Monoclinic Pt2PdRuGe2Si2 from first principles

Pt2PdRuGe2Si2 was derived from PtNiGeSi (Pm; itself made from PtSi by substitution) by making a 1 + 1 superlattice of Ni and Pd (100) planes (on the ordered crystal's own axes), then replacing Ni by Ru.

Method
Structure relaxed by PBEsol in the program VASP. Relaxed separately: the machine-learned potential MACE-MPA-0.

Computing times, on virtual CPUs of a shared server
Method | k-points | One run
PBEsol (VASP) | 10×7×6 | not given
r2SCAN (GPAW) | 10×7×6 | 9.1 min on 8 CPUs
MACE-MPA-0 | n/a | under 1 s on 1 CPU
One run is the wall time to compute the 8-atom cell from scratch, at fixed geometry with those k-points, plus any analysis of its bands, orbitals and charges, which differs between methods.

The density of states is a broadened average over interpolated bands, and can be 20% or more from the value at the Fermi level itself.

Structure
The crystal is monoclinic (Pm). Its primitive cell in extended XYZ format, in Å:
8
Lattice="0 0 3.528 5.5323 -0.0096 0 -0.0183 6.1677 0" pbc="T T T"
Si 4.577 3.585 0
Si 0.951 2.671 1.764
Pd 2.792 4.224 1.764
Ru -0.012 4.908 1.764
Ge 1.649 5.592 0
Ge 3.785 0.445 1.764
Pt 2.762 1.944 0
Pt 0.019 1.272 0

Properties
Formation energy (eV/atom): PBEsol gives −0.599, MACE-MPA-0 gives −0.557
Volume per atom (Å³): PBEsol gives 15.05, MACE-MPA-0 gives 15.52
Bulk modulus (GPa): MACE-MPA-0 gives 167
Density of states at E_F (states/eV per atom): PBEsol gives 0.30

It has no band gap in PBEsol.

Stability
At 0 K, MACE-MPA-0 finds no imaginary vibration in a supercell of 64 atoms.